Relaxed structures: Ti2NbCo8Al

Biaxial strain was applied to Ti2NbCo8Al in the (001) plane. Positive strain is tensile. Indices refer to the conventional cell of the ordered crystal (Fmmm). The atoms and the rest of the lattice relaxed, so that the only stress is the imposed one.

Ti2NbCo8Al (Fmmm), relaxed in r2SCAN:
{"group": "Fmmm", "cell": {"a": 6.9, "b": 7.315, "c": 22.197}, "sites": [["Al", "8c", 0, 0.25, 0.25], ["Co", "8d", 0.25, 0, 0.25], ["Co", "8e", 0.25, 0.25, 0], ["Co", "16j", 0.25, 0.25, 0.1624], ["Co", "16m", 0, 0.249, 0.0801], ["Co", "16n", 0.2472, 0, 0.0799], ["Nb", "8i", 0, 0, 0.3427], ["Ti", "4a", 0, 0, 0], ["Ti", "4b", 0, 0, 0.5], ["Ti", "8i", 0, 0, 0.1578]]}

Ti2NbCo8Al (Fmmm), -1% biaxial strain in the (001) plane, relaxed in r2SCAN:
{"group": "Fmmm", "cell": {"a": 6.832, "b": 7.243, "c": 22.411}, "sites": [["Al", "8c", 0, 0.25, 0.25], ["Co", "8d", 0.25, 0, 0.25], ["Co", "8e", 0.25, 0.25, 0], ["Co", "16j", 0.25, 0.25, 0.1625], ["Co", "16m", 0, 0.2491, 0.08], ["Co", "16n", 0.2471, 0, 0.0799], ["Nb", "8i", 0, 0, 0.3427], ["Ti", "4a", 0, 0, 0], ["Ti", "4b", 0, 0, 0.5], ["Ti", "8i", 0, 0, 0.1579]]}

Ti2NbCo8Al (Fmmm), -1% biaxial strain in the (001) plane, relaxed in PBEsol:
{"group": "Fmmm", "cell": {"a": 6.816, "b": 7.204, "c": 22.338}, "sites": [["Al", "8c", 0, 0.25, 0.25], ["Co", "8d", 0.25, 0, 0.25], ["Co", "8e", 0.25, 0.25, 0], ["Co", "16j", 0.25, 0.25, 0.1625], ["Co", "16m", 0, 0.2491, 0.08], ["Co", "16n", 0.2471, 0, 0.08], ["Nb", "8i", 0, 0, 0.3426], ["Ti", "4a", 0, 0, 0], ["Ti", "4b", 0, 0, 0.5], ["Ti", "8i", 0, 0, 0.1579]]}

Ti2NbCo8Al (Fmmm), +1% biaxial strain in the (001) plane, relaxed in r2SCAN:
{"group": "Fmmm", "cell": {"a": 6.97, "b": 7.389, "c": 21.98}, "sites": [["Al", "8c", 0, 0.25, 0.25], ["Co", "8d", 0.25, 0, 0.25], ["Co", "8e", 0.25, 0.25, 0], ["Co", "16j", 0.25, 0.25, 0.1622], ["Co", "16m", 0, 0.2489, 0.0801], ["Co", "16n", 0.2473, 0, 0.08], ["Nb", "8i", 0, 0, 0.3426], ["Ti", "4a", 0, 0, 0], ["Ti", "4b", 0, 0, 0.5], ["Ti", "8i", 0, 0, 0.1578]]}

Ti2NbCo8Al (Fmmm), +1% biaxial strain in the (001) plane, relaxed in PBEsol:
{"group": "Fmmm", "cell": {"a": 6.953, "b": 7.349, "c": 21.882}, "sites": [["Al", "8c", 0, 0.25, 0.25], ["Co", "8d", 0.25, 0, 0.25], ["Co", "8e", 0.25, 0.25, 0], ["Co", "16j", 0.25, 0.25, 0.1622], ["Co", "16m", 0, 0.249, 0.0801], ["Co", "16n", 0.2472, 0, 0.0801], ["Nb", "8i", 0, 0, 0.3426], ["Ti", "4a", 0, 0, 0], ["Ti", "4b", 0, 0, 0.5], ["Ti", "8i", 0, 0, 0.1578]]}

Ti2NbCo8Al (Fmmm), +2% biaxial strain in the (001) plane, relaxed in r2SCAN:
{"group": "Fmmm", "cell": {"a": 7.039, "b": 7.462, "c": 21.764}, "sites": [["Al", "8c", 0, 0.25, 0.25], ["Co", "8d", 0.25, 0, 0.25], ["Co", "8e", 0.25, 0.25, 0], ["Co", "16j", 0.25, 0.25, 0.1621], ["Co", "16m", 0, 0.2489, 0.0802], ["Co", "16n", 0.2474, 0, 0.08], ["Nb", "8i", 0, 0, 0.3426], ["Ti", "4a", 0, 0, 0], ["Ti", "4b", 0, 0, 0.5], ["Ti", "8i", 0, 0, 0.1578]]}

Ti2NbCo8Al (Fmmm), +2% biaxial strain in the (001) plane, relaxed in PBEsol:
{"group": "Fmmm", "cell": {"a": 7.022, "b": 7.422, "c": 21.656}, "sites": [["Al", "8c", 0, 0.25, 0.25], ["Co", "8d", 0.25, 0, 0.25], ["Co", "8e", 0.25, 0.25, 0], ["Co", "16j", 0.25, 0.25, 0.1621], ["Co", "16m", 0, 0.2489, 0.0801], ["Co", "16n", 0.2473, 0, 0.0802], ["Nb", "8i", 0, 0, 0.3426], ["Ti", "4a", 0, 0, 0], ["Ti", "4b", 0, 0, 0.5], ["Ti", "8i", 0, 0, 0.1578]]}

Ti2NbCo8Al (Fmmm), +2% biaxial strain in the (001) plane, other dimensions held, relaxed in r2SCAN:
{"group": "Fmmm", "cell": {"a": 7.039, "b": 7.462, "c": 22.193}, "sites": [["Al", "8c", 0, 0.25, 0.25], ["Co", "8d", 0.25, 0, 0.25], ["Co", "8e", 0.25, 0.25, 0], ["Co", "16j", 0.25, 0.25, 0.162], ["Co", "16m", 0, 0.249, 0.0801], ["Co", "16n", 0.2475, 0, 0.0799], ["Nb", "8i", 0, 0, 0.343], ["Ti", "4a", 0, 0, 0], ["Ti", "4b", 0, 0, 0.5], ["Ti", "8i", 0, 0, 0.1574]]}

Ti2NbCo8Al (Fmmm), +2% biaxial strain in the (001) plane, other dimensions held, relaxed in PBEsol:
{"group": "Fmmm", "cell": {"a": 7.022, "b": 7.422, "c": 22.108}, "sites": [["Al", "8c", 0, 0.25, 0.25], ["Co", "8d", 0.25, 0, 0.25], ["Co", "8e", 0.25, 0.25, 0], ["Co", "16j", 0.25, 0.25, 0.1619], ["Co", "16m", 0, 0.2491, 0.08], ["Co", "16n", 0.2474, 0, 0.0801], ["Nb", "8i", 0, 0, 0.343], ["Ti", "4a", 0, 0, 0], ["Ti", "4b", 0, 0, 0.5], ["Ti", "8i", 0, 0, 0.1573]]}
